Relaxed structures: GaAl2

In GaAl2, every Al atom was replaced by Zn or In. Each began in the structure of GaAl2, and the atoms and the lattice relaxed within its symmetry.

GaAl2 (I4/mmm), relaxed in PBEsol (GPAW):
{"group": "I4/mmm", "cell": {"a": 2.895, "c": 11.915}, "sites": [["Al", "4e", 0, 0, 0.1682], ["Ga", "2b", 0, 0, 0.5]]}

GaZn2 (I4/mmm), unstable to distortion according to a learned potential, relaxed in PBEsol (GPAW) (doubtful):
{"group": "I4/mmm", "cell": {"a": 2.776, "c": 11.876}, "sites": [["Ga", "2b", 0, 0, 0.5], ["Zn", "4e", 0, 0, 0.1725]]}

GaZn2 (I4/mmm), held on the lattice of GaAl2, relaxed in PBEsol (GPAW):
{"group": "I4/mmm", "cell": {"a": 2.895, "c": 11.918}, "sites": [["Ga", "2b", 0, 0, 0.5], ["Zn", "4e", 0, 0, 0.1742]]}
